Relaxed structures: Y2Si2O7

In Y2Si2O7, one Si atom in 6 was replaced by Mn, Pt or Au. All runs used one cell of 33 atoms, in which the atoms and the lattice relaxed.

Mn substituting for Si in Y2Si2O7 (C2/m), 1 in 6, spin-polarized, relaxed in HSE06:
33
Lattice="-5.9057 0 -4.6268 -4.4587 -4.4962 4.7142 -4.4587 4.4962 4.7142" pbc="T T T"
Mn -4.806 0 -2.706
O -6.458 0 -1.972
Si -8.066 0 -1.787
O -3.922 0 -1.241
O -8.407 -1.359 -0.953
O -8.407 1.359 -0.953
Y -6.886 -2.748 0.003
Y -6.886 2.748 0.003
O -8.905 -3.128 0.998
O -8.905 3.128 0.998
O -5.496 -1.339 1.073
O -5.496 1.339 1.073
O -9.839 0 1.422
O -2.882 0 1.384
Si -5.828 0 1.949
O -7.416 0 2.336
Si -8.985 0 2.802
O -11.891 0 3.419
O -5.032 0 3.365
O -5.862 -3.164 3.688
O -9.277 -1.339 3.696
O -9.277 1.339 3.696
O -5.862 3.164 3.688
Y -4.481 -1.722 4.699
Y -4.481 1.722 4.699
Y -7.9 -2.753 4.784
Y -7.9 2.753 4.784
O -6.521 -1.332 5.778
O -6.521 1.332 5.778
O -10.812 0 6.086
Si -6.838 0 6.668
O -8.418 0 7.095
Si -10.012 0 7.502

Mn substituting for Si in Y2Si2O7 (C2/m), 1 in 6, spin-polarized, relaxed in PBEsol:
33
Lattice="-5.8864 0 -4.6645 -4.4198 -4.474 4.7211 -4.4198 4.474 4.7211" pbc="T T T"
Mn -4.75 0 -2.707
O -6.364 0 -1.951
Si -7.999 0 -1.829
O -3.912 0 -1.2
O -8.349 -1.364 -0.993
O -8.349 1.364 -0.993
Y -6.854 -2.728 -0.017
Y -6.854 2.728 -0.017
O -8.882 -3.13 0.929
O -8.882 3.13 0.929
O -5.452 -1.349 1.071
O -5.452 1.349 1.071
O -9.792 0 1.384
O -2.821 0 1.368
Si -5.779 0 1.948
O -7.371 0 2.331
Si -8.951 0 2.782
O -11.8 0 3.404
O -4.971 0 3.367
O -5.844 -3.13 3.677
O -9.235 -1.346 3.685
O -9.235 1.346 3.685
O -5.844 3.13 3.677
Y -4.445 -1.725 4.698
Y -4.445 1.725 4.698
Y -7.847 -2.73 4.792
Y -7.847 2.73 4.792
O -6.449 -1.339 5.786
O -6.449 1.339 5.786
O -10.781 0 6.083
Si -6.765 0 6.68
O -8.361 0 7.082
Si -9.96 0 7.5

Mn substituting for Si in Y2Si2O7 (C2/m), 1 in 6, spin-polarized, relaxed in r2SCAN:
33
Lattice="-5.9355 0 -4.6246 -4.4726 -4.4923 4.7008 -4.4726 4.4923 4.7008" pbc="T T T"
Mn -4.845 0 -2.701
O -6.498 0 -1.95
Si -8.114 0 -1.792
O -3.923 0 -1.249
O -8.458 -1.364 -0.967
O -8.458 1.364 -0.967
Y -6.912 -2.736 -0.007
Y -6.912 2.736 -0.007
O -8.928 -3.114 1.004
O -8.928 3.114 1.004
O -5.509 -1.339 1.069
O -5.509 1.339 1.069
O -9.878 0 1.404
O -2.886 0 1.371
Si -5.849 0 1.943
O -7.444 0 2.314
Si -9.017 0 2.779
O -11.943 0 3.407
O -5.058 0 3.361
O -5.886 -3.159 3.667
O -9.315 -1.339 3.672
O -9.315 1.339 3.672
O -5.886 3.159 3.667
Y -4.499 -1.73 4.69
Y -4.499 1.73 4.69
Y -7.927 -2.743 4.76
Y -7.927 2.743 4.76
O -6.538 -1.332 5.766
O -6.538 1.332 5.766
O -10.841 0 6.05
Si -6.861 0 6.655
O -8.445 0 7.076
Si -10.046 0 7.468

Pt substituting for Si in Y2Si2O7 (C2/m), 1 in 6, relaxed in HSE06:
33
Lattice="-5.8139 0.0125 -4.8317 -4.327 -4.5112 4.8503 -4.3223 4.4756 4.8216" pbc="T T T"
Pt -4.304 0.075 -2.76
O -6.16 0.423 -2.205
Si -7.733 0.069 -1.987
O -8.02 -1.28 -1.115
O -8.242 1.351 -1.104
O -3.933 -0.025 -0.944
Y -6.781 2.66 -0.168
Y -6.777 -2.735 -0.104
O -8.799 -3.213 0.589
O -8.791 3.188 0.704
O -5.418 -1.383 1.146
O -5.43 1.335 1.132
O -9.606 -0.031 1.419
O -2.717 -0.021 1.437
Si -5.702 -0.02 2.015
O -7.26 -0.025 2.433
Si -8.82 -0.032 2.848
O -11.653 -0.052 3.399
O -4.886 -0.023 3.422
O -5.756 -3.171 3.789
O -9.073 -1.353 3.791
O -9.091 1.304 3.766
O -5.746 3.11 3.79
Y -4.353 -1.72 4.797
Y -4.371 1.678 4.83
Y -7.723 -2.771 5.031
Y -7.722 2.698 4.998
O -6.324 -1.355 5.944
O -6.344 1.291 5.978
O -10.906 -0.069 6.44
Si -6.677 -0.047 6.849
O -8.327 -0.065 7.095
Si -9.836 -0.057 7.76

Pt substituting for Si in Y2Si2O7 (C2/m), 1 in 6, relaxed in PBEsol:
33
Lattice="-5.8139 0.0111 -4.8269 -4.3216 -4.5019 4.8378 -4.3104 4.4545 4.8038" pbc="T T T"
Pt -4.31 0.072 -2.75
O -6.158 0.489 -2.169
Si -7.738 0.066 -1.992
O -8.012 -1.291 -1.111
O -8.265 1.358 -1.12
O -3.944 -0.023 -0.935
Y -6.765 2.621 -0.19
Y -6.776 -2.739 -0.082
O -8.811 -3.227 0.557
O -8.773 3.166 0.674
O -5.406 -1.397 1.141
O -5.406 1.343 1.122
O -9.606 -0.043 1.392
O -2.71 -0.035 1.413
Si -5.683 -0.02 2.005
O -7.251 -0.011 2.415
Si -8.82 -0.037 2.83
O -11.609 -0.067 3.391
O -4.864 -0.026 3.419
O -5.765 -3.157 3.771
O -9.053 -1.365 3.781
O -9.094 1.306 3.751
O -5.752 3.076 3.777
Y -4.346 -1.724 4.777
Y -4.366 1.673 4.825
Y -7.706 -2.759 5.009
Y -7.712 2.667 4.964
O -6.293 -1.371 5.924
O -6.326 1.292 5.964
O -10.889 -0.098 6.393
Si -6.649 -0.058 6.836
O -8.307 -0.088 7.07
Si -9.826 -0.077 7.73

Pt substituting for Si in Y2Si2O7 (C2/m), 1 in 6, relaxed in r2SCAN:
33
Lattice="-5.8408 0.0109 -4.8362 -4.3386 -4.5174 4.8433 -4.3237 4.4618 4.8051" pbc="T T T"
Pt -4.332 0.079 -2.751
O -6.189 0.492 -2.176
Si -7.764 0.07 -2
O -8.033 -1.281 -1.126
O -8.302 1.352 -1.136
O -3.968 -0.026 -0.931
Y -6.793 2.626 -0.202
Y -6.802 -2.747 -0.093
O -8.842 -3.23 0.56
O -8.809 3.169 0.685
O -5.429 -1.394 1.148
O -5.437 1.33 1.128
O -9.631 -0.05 1.397
O -2.698 -0.036 1.419
Si -5.716 -0.025 2.008
O -7.278 -0.025 2.413
Si -8.842 -0.046 2.824
O -11.681 -0.075 3.382
O -4.899 -0.029 3.414
O -9.121 1.29 3.74
O -5.784 -3.182 3.767
O -9.086 -1.367 3.77
O -5.766 3.09 3.766
Y -4.365 -1.733 4.778
Y -4.384 1.673 4.828
Y -7.739 -2.772 5.023
Y -7.738 2.667 4.969
O -6.323 -1.37 5.934
O -6.356 1.277 5.974
O -10.921 -0.102 6.401
Si -6.686 -0.065 6.842
O -8.339 -0.096 7.074
Si -9.857 -0.086 7.726

Au substituting for Si in Y2Si2O7 (C2/m), 1 in 6, spin-polarized, relaxed in HSE06:
33
Lattice="-5.806 -0.0019 -4.6673 -4.438 -4.5863 4.8123 -4.4199 4.5499 4.794" pbc="T T T"
O -6.185 -1.082 -2.598
Si -7.556 -0.281 -2.011
O -7.169 1.11 -1.373
O -4.106 0.188 -1.009
O -8.203 -1.339 -0.934
Y -6.67 2.724 -0.206
Y -6.899 -2.767 0.085
Y -3.61 -1.642 0.158
O -8.76 2.945 0.382
O -8.851 -2.967 1.133
O -5.579 -1.237 1.246
O -5.388 1.481 1.224
O -2.777 -0.037 1.428
O -9.738 0.055 1.568
Au -8.716 4.078 1.979
Si -5.784 0.161 2.095
O -7.347 0.303 2.511
Si -8.888 0.097 2.961
O -11.894 0.078 3.528
O -4.968 0.141 3.514
O -5.806 -3.216 3.834
O -9.067 -1.243 3.866
O -9.297 1.378 3.902
O -6.001 3.217 3.855
Y -4.472 -1.623 4.805
Y -7.822 -2.79 5.015
Y -4.753 1.802 5.048
O -6.488 -1.258 5.919
O -6.77 1.375 5.971
O -11.144 -0.091 6.457
Si -6.966 0.009 6.834
O -8.588 -0.158 7.135
Si -10.084 -0.058 7.794

Au substituting for Si in Y2Si2O7 (C2/m), 1 in 6, spin-polarized, relaxed in PBEsol:
33
Lattice="-5.8002 -0.0179 -4.6428 -4.446 -4.5945 4.7868 -4.4015 4.5308 4.767" pbc="T T T"
O -6.197 -1.117 -2.612
Si -7.568 -0.307 -2.007
O -7.165 1.089 -1.364
O -4.107 0.21 -1.023
O -8.213 -1.374 -0.931
Y -6.629 2.703 -0.209
Y -6.921 -2.775 0.13
Y -3.627 -1.644 0.119
Y -10.243 -1.685 0.159
O -8.741 2.894 0.362
O -8.853 -2.999 1.156
O -5.581 -1.246 1.225
O -5.359 1.486 1.218
O -2.808 -0.042 1.408
O -9.731 0.026 1.556
Au -8.711 4.07 1.927
Si -5.764 0.155 2.086
O -7.332 0.327 2.509
Si -8.878 0.081 2.954
O -11.873 0.041 3.533
O -4.939 0.117 3.507
O -5.807 -3.228 3.82
O -5.996 3.177 3.836
O -9.043 -1.271 3.857
O -9.312 1.356 3.9
Y -7.802 -2.798 4.991
Y -4.756 1.761 5.02
O -6.453 -1.283 5.885
O -6.767 1.368 5.937
O -11.115 -0.132 6.394
Si -6.946 -0.012 6.802
O -8.572 -0.213 7.093
Si -10.072 -0.097 7.752

Au substituting for Si in Y2Si2O7 (C2/m), 1 in 6, spin-polarized, relaxed in r2SCAN:
33
Lattice="-5.8237 -0.0139 -4.654 -4.4538 -4.5994 4.7896 -4.419 4.5497 4.7741" pbc="T T T"
O -6.221 -1.113 -2.603
Si -7.585 -0.297 -2.012
O -7.177 1.092 -1.38
O -4.137 0.206 -1.015
O -8.236 -1.353 -0.937
Y -6.663 2.719 -0.217
Y -6.932 -2.775 0.106
Y -3.632 -1.647 0.135
O -8.772 2.908 0.361
O -8.884 -3.007 1.144
O -5.602 -1.235 1.234
O -5.387 1.487 1.225
O -2.793 -0.04 1.417
O -9.754 0.034 1.558
Au -8.74 4.076 1.944
Si -5.796 0.162 2.087
O -7.359 0.327 2.502
Si -8.9 0.093 2.946
O -11.925 0.063 3.518
O -4.974 0.125 3.501
O -5.822 -3.238 3.807
O -9.068 -1.25 3.849
O -6.014 3.207 3.834
O -9.329 1.368 3.886
Y -4.467 -1.656 4.797
Y -7.83 -2.794 4.995
Y -4.766 1.781 5.024
O -6.483 -1.27 5.901
O -6.792 1.367 5.944
O -11.147 -0.115 6.407
Si -6.976 -0.002 6.81
O -8.598 -0.195 7.102
Si -10.097 -0.082 7.751
